Relaxed structures: Cs2TiClBr5

Films of Cs2TiClBr5 with (100) faces were cut to different thicknesses. Each has the bulk's composition, and bare surfaces. Indices refer to the conventional cell of the ordered crystal (I4mm). On the cubic axes of the simpler crystal in which Cl and Br aren't told apart, (100) is of the type {110}. The in-plane lattice was held at the bulk's, and all atoms relaxed.

Cs2TiClBr5 (I4mm), relaxed in HSE06:
{"group": "I4mm", "cell": {"a": 7.72, "c": 10.923}, "sites": [["Br", "2a", 0, 0, 0.4784], ["Br", "8c", 0.2303, 0.2303, 0.25], ["Cl", "2a", 0, 0, 0.0354], ["Cs", "4b", 0, 0.5, 0.0002], ["Ti", "2a", 0, 0, 0.2476]]}

The (100) surface of Cs2TiClBr5 (I4mm), 3.7 Å film, relaxed in HSE06:
9
Lattice="10.925 0 0 0 7.725 0 0 0 16.5457" pbc="T T F"
Br 2.736 2.093 6.48
Br 2.736 5.632 6.48
Cs 0.421 0 8.273
Cs 5.028 0 8.273
Br 0.226 3.863 8.273
Ti 2.758 3.863 8.273
Cl 5.076 3.863 8.273
Br 2.736 2.093 10.066
Br 2.736 5.632 10.066

The (100) surface of Cs2TiClBr5 (I4mm), 3.7 Å film, relaxed in PBEsol:
9
Lattice="10.5926 0 0 0 7.4602 0 0 0 16.5457" pbc="T T F"
Br 2.652 1.972 6.483
Br 2.652 5.488 6.483
Cs 0.362 0 8.273
Cs 4.925 0 8.273
Br 0.147 3.73 8.273
Ti 2.674 3.73 8.273
Cl 4.994 3.73 8.273
Br 2.652 1.972 10.063
Br 2.652 5.488 10.063

The (100) surface of Cs2TiClBr5 (I4mm), 3.7 Å film, relaxed in r2SCAN:
9
Lattice="10.7814 0 0 0 7.6 0 0 0 16.5457" pbc="T T F"
Br 2.7 2.027 6.472
Br 2.7 5.573 6.472
Cs 0.352 0 8.273
Cs 5.031 0 8.273
Br 0.171 3.8 8.273
Ti 2.721 3.8 8.273
Cl 5.057 3.8 8.273
Br 2.7 2.027 10.074
Br 2.7 5.573 10.074

The (100) surface of Cs2TiClBr5 (I4mm), 7.5 Å film, relaxed in HSE06:
18
Lattice="10.925 0 0 0 7.725 0 0 0 20.276" pbc="T T F"
Br 2.782 2.057 6.549
Br 2.782 5.668 6.549
Br 0.24 3.863 8.196
Ti 2.76 3.863 8.215
Cl 5.074 3.863 8.343
Cs 0.17 0 8.412
Cs 5.263 0 8.455
Br 2.692 2.117 10.126
Br 2.692 5.608 10.126
Br 8.154 1.746 10.15
Br 8.154 5.979 10.15
Cs 10.726 3.863 11.821
Cl 10.536 0 11.933
Cs 5.632 3.863 11.864
Br 5.702 0 12.08
Ti 8.222 0 12.061
Br 8.244 1.805 13.727
Br 8.244 5.92 13.727

The (100) surface of Cs2TiClBr5 (I4mm), 7.5 Å film, relaxed in PBEsol:
18
Lattice="10.5926 0 0 0 7.4602 0 0 0 20.276" pbc="T T F"
Br 2.689 1.927 6.589
Br 2.689 5.533 6.589
Br 0.162 3.73 8.24
Ti 2.674 3.73 8.245
Cl 4.989 3.73 8.368
Cs 0.14 0 8.457
Cs 5.132 0 8.48
Br 7.913 1.735 10.12
Br 7.913 5.725 10.12
Br 2.617 1.995 10.156
Br 2.617 5.465 10.156
Cs 5.436 3.73 11.819
Cs 10.429 3.73 11.796
Cl 10.285 0 11.908
Br 5.459 0 12.036
Ti 7.971 0 12.03
Br 7.986 1.803 13.687
Br 7.986 5.657 13.687

The (100) surface of Cs2TiClBr5 (I4mm), 7.5 Å film, relaxed in r2SCAN:
18
Lattice="10.7814 0 0 0 7.6 0 0 0 20.276" pbc="T T F"
Br 2.743 1.991 6.537
Br 2.743 5.609 6.537
Br 0.19 3.8 8.206
Ti 2.722 3.8 8.212
Cl 5.051 3.8 8.347
Cs 0.131 0 8.406
Cs 5.232 0 8.437
Br 8.051 1.758 10.146
Br 2.66 2.042 10.13
Br 2.66 5.558 10.13
Br 8.051 5.842 10.146
Cs 10.623 3.8 11.839
Cl 10.442 0 11.929
Cs 5.522 3.8 11.87
Br 5.581 0 12.069
Ti 8.112 0 12.064
Br 8.134 1.809 13.739
Br 8.134 5.791 13.739

The (100) surface of Cs2TiClBr5 (I4mm), 11.2 Å film, relaxed in HSE06:
27
Lattice="10.925 0 0 0 7.725 0 0 0 24.0062" pbc="T T F"
Br 2.764 2.068 6.406
Br 2.764 5.657 6.406
Br 0.239 3.863 8.149
Ti 2.762 3.863 8.089
Cl 5.077 3.863 8.232
Cs 0.206 0 8.347
Cs 5.248 0 8.328
Br 2.714 2.099 9.971
Br 2.714 5.626 9.971
Br 8.187 1.77 10.214
Br 8.187 5.955 10.214
Br 5.693 0 12.003
Ti 8.213 0 12.003
Cl 10.533 0 12.003
Cs 0.046 3.863 12.003
Cs 5.388 3.863 12.003
Br 8.187 1.77 13.792
Br 8.187 5.955 13.792
Br 2.714 2.099 14.035
Br 2.714 5.626 14.035
Cs 0.206 0 15.659
Cs 5.248 0 15.678
Cl 5.077 3.863 15.775
Br 0.239 3.863 15.857
Ti 2.762 3.863 15.917
Br 2.764 2.068 17.6
Br 2.764 5.657 17.6

The (100) surface of Cs2TiClBr5 (I4mm), 11.2 Å film, relaxed in PBEsol:
27
Lattice="10.5926 0 0 0 7.4602 0 0 0 24.0062" pbc="T T F"
Br 2.677 1.942 6.524
Br 2.677 5.519 6.524
Ti 2.679 3.73 8.205
Br 0.162 3.73 8.27
Cs 0.17 0 8.444
Cs 5.12 0 8.418
Cl 4.994 3.73 8.35
Br 2.633 1.976 10.08
Br 2.633 5.484 10.08
Br 7.937 1.765 10.219
Br 7.937 5.695 10.219
Br 5.45 0 12.003
Ti 7.961 0 12.003
Cl 10.281 0 12.003
Cs 0.034 3.73 12.003
Cs 5.236 3.73 12.003
Br 7.937 1.765 13.787
Br 7.937 5.695 13.787
Br 2.633 1.976 13.927
Br 2.633 5.484 13.927
Cs 0.17 0 15.563
Cs 5.12 0 15.588
Br 0.162 3.73 15.736
Cl 4.994 3.73 15.656
Ti 2.679 3.73 15.801
Br 2.677 1.942 17.482
Br 2.677 5.519 17.482

The (100) surface of Cs2TiClBr5 (I4mm), 11.2 Å film, relaxed in r2SCAN:
27
Lattice="10.7814 0 0 0 7.6 0 0 0 24.0062" pbc="T T F"
Br 2.734 2.003 6.441
Br 2.734 5.597 6.441
Ti 2.725 3.8 8.139
Br 0.189 3.8 8.191
Cs 5.22 0 8.343
Cl 5.057 3.8 8.291
Cs 0.164 0 8.363
Br 2.674 2.026 10.023
Br 2.674 5.574 10.023
Br 8.08 1.781 10.207
Br 8.08 5.819 10.207
Br 5.574 0 12.003
Ti 8.102 0 12.003
Cl 10.437 0 12.003
Cs 0.032 3.8 12.003
Cs 5.325 3.8 12.003
Br 8.08 1.781 13.8
Br 8.08 5.819 13.8
Br 2.674 2.026 13.983
Br 2.674 5.574 13.983
Cs 0.164 0 15.643
Cs 5.22 0 15.663
Cl 5.057 3.8 15.715
Br 0.189 3.8 15.815
Ti 2.725 3.8 15.867
Br 2.734 2.003 17.565
Br 2.734 5.597 17.565

The (100) surface of Cs2TiClBr5 (I4mm), 14.9 Å film, relaxed in HSE06:
36
Lattice="10.925 0 0 0 7.725 0 0 0 27.7365" pbc="T T F"
Br 2.772 2.067 6.372
Br 2.772 5.658 6.372
Br 0.243 3.863 8.098
Ti 2.763 3.863 8.053
Cl 5.076 3.863 8.199
Cs 0.203 0 8.28
Cs 5.248 0 8.285
Br 2.709 2.1 9.941
Br 2.709 5.625 9.941
Br 8.174 1.76 10.079
Br 8.174 5.965 10.079
Br 5.695 0 11.946
Ti 8.215 0 11.891
Cl 10.534 0 11.891
Cs 0.017 3.863 11.905
Cs 5.428 3.863 11.916
Br 8.206 1.789 13.644
Br 8.206 5.936 13.644
Br 2.743 2.073 14.093
Br 2.743 5.652 14.093
Cs 5.48 0 15.831
Cs 10.891 0 15.821
Br 0.232 3.863 15.791
Ti 2.753 3.863 15.846
Cl 5.072 3.863 15.846
Br 2.711 2.103 17.657
Br 2.711 5.622 17.657
Br 8.172 1.762 17.795
Br 8.172 5.963 17.795
Cl 10.539 0 19.537
Cs 5.666 3.863 19.457
Cs 10.711 3.863 19.452
Br 5.706 0 19.639
Ti 8.226 0 19.683
Br 8.235 1.795 21.365
Br 8.235 5.93 21.365

The (100) surface of Cs2TiClBr5 (I4mm), 14.9 Å film, relaxed in PBEsol:
36
Lattice="10.5926 0 0 0 7.4602 0 0 0 27.7365" pbc="T T F"
Br 2.684 1.939 6.551
Br 2.684 5.521 6.551
Ti 2.68 3.73 8.226
Br 0.166 3.73 8.278
Cs 5.125 0 8.442
Cl 4.994 3.73 8.372
Cs 0.166 0 8.454
Br 2.631 1.978 10.11
Br 2.631 5.482 10.11
Br 7.929 1.752 10.17
Br 7.929 5.708 10.17
Br 5.45 0 12.028
Ti 7.964 0 11.985
Cl 10.285 0 11.991
Cs 0.009 3.73 11.97
Cs 5.269 3.73 11.979
Br 7.948 1.787 13.724
Br 7.948 5.673 13.724
Br 2.652 1.943 14.012
Br 2.652 5.517 14.012
Br 0.154 3.73 15.709
Cl 4.989 3.73 15.745
Cs 5.306 0 15.766
Cs 10.566 0 15.757
Ti 2.668 3.73 15.752
Br 7.927 1.752 17.627
Br 2.633 1.978 17.567
Br 2.633 5.482 17.567
Br 7.927 5.708 17.627
Cs 5.463 3.73 19.282
Cs 10.421 3.73 19.295
Cl 10.29 0 19.364
Br 5.462 0 19.459
Ti 7.976 0 19.51
Br 7.98 1.791 21.186
Br 7.98 5.669 21.186

The (100) surface of Cs2TiClBr5 (I4mm), 14.9 Å film, relaxed in r2SCAN:
36
Lattice="10.7814 0 0 0 7.6 0 0 0 27.7365" pbc="T T F"
Br 2.741 2.001 6.432
Br 2.741 5.599 6.432
Ti 2.728 3.8 8.125
Br 0.194 3.8 8.166
Cs 0.162 0 8.337
Cs 5.225 0 8.332
Cl 5.058 3.8 8.278
Br 2.674 2.028 10.017
Br 2.674 5.572 10.017
Br 8.073 1.771 10.128
Br 8.073 5.829 10.128
Cs 0.008 3.8 11.934
Br 5.573 0 11.986
Ti 8.104 0 11.951
Cl 10.44 0 11.956
Cs 5.358 3.8 11.953
Br 8.088 1.798 13.708
Br 8.088 5.802 13.708
Br 2.697 2.002 14.028
Br 2.697 5.598 14.028
Cs 5.398 0 15.802
Cs 10.749 0 15.783
Br 0.182 3.8 15.75
Ti 2.713 3.8 15.785
Cl 5.049 3.8 15.781
Br 2.682 2.029 17.609
Br 2.682 5.57 17.609
Br 8.065 1.772 17.719
Br 8.065 5.828 17.719
Cs 5.553 3.8 19.4
Cs 10.616 3.8 19.404
Cl 10.449 0 19.458
Br 5.585 0 19.57
Ti 8.119 0 19.611
Br 8.131 1.799 21.305
Br 8.131 5.801 21.305
